Crystal record: Hg2CdSn2S5 (R3m)

Hg2CdSn2S5 was modelled from Pb2CdSn2Se5 (R3m; itself made from PbSe by substitution) by replacing Se by S, then replacing Pb by Hg.

r2SCAN: meta-GGA DFT (VASP), gave the structure
PBEsol: plane-wave DFT (VASP), relaxed for itself
SevenNet-0: machine-learned potential, relaxed for itself

Computing times, on virtual CPUs of a shared Intel Xeon server
Method | k-points | One run
r2SCAN (VASP) | 9×9×9 | 3.8 min on 6 CPUs
PBEsol (VASP) | 9×9×9 | 3.8 min on 2 CPUs
r2SCAN+rVV10 (VASP) | 9×9×9 | 15 min on 4 CPUs
rMGGAC (VASP) | 9×9×9 | 17 min on 16 CPUs
HSE06 (VASP) | 5×5×5 | 64 min on 16 CPUs
SevenNet-0 | n/a | under 1 s on 1 CPU
One run is the wall time to compute the 10-atom cell from scratch, at fixed geometry with those k-points, plus any analysis of its bands, orbitals and charges, which differs between methods.

A machine-learned potential finds that this structure, once disturbed, distorts and gains at least 67 meV per atom. The formation energy's elemental references include the S8 molecule. The density of states is a broadened average over interpolated bands, and can be 20% or more from the value at the Fermi level itself.

Trigonal, R3m (No. 160, hexagonal axes), with a = 3.983 Å, c = 48.510 Å
S 3a (0, 0, 0.2992), 3a (0, 0, 0.8993), 3a (0, 0, 0.5035), 3a (0, 0, 0.1000), 3a (0, 0, 0.6981)
Cd 3a (0, 0, 0.2034)
Sn 3a (0, 0, 0.8024), 3a (0, 0, 0.3975)
Hg 3a (0, 0, 0.9966), 3a (0, 0, 0.6000)

At 0 K, SevenNet-0 finds it unstable, with imaginary vibration at the zone centre (down to 55i cm⁻¹).

Property | r2SCAN | PBEsol | SevenNet-0
Formation energy (eV/atom) | −0.332 | −0.324 | −0.242
Volume per atom (Å³) | 22.22 | 21.48 | 23.74
Density of states at E_F (states/eV per atom) | 0.18 | 0.19 | n/a

It has no band gap in r2SCAN, and the states at the Fermi level are mainly S p and Sn s.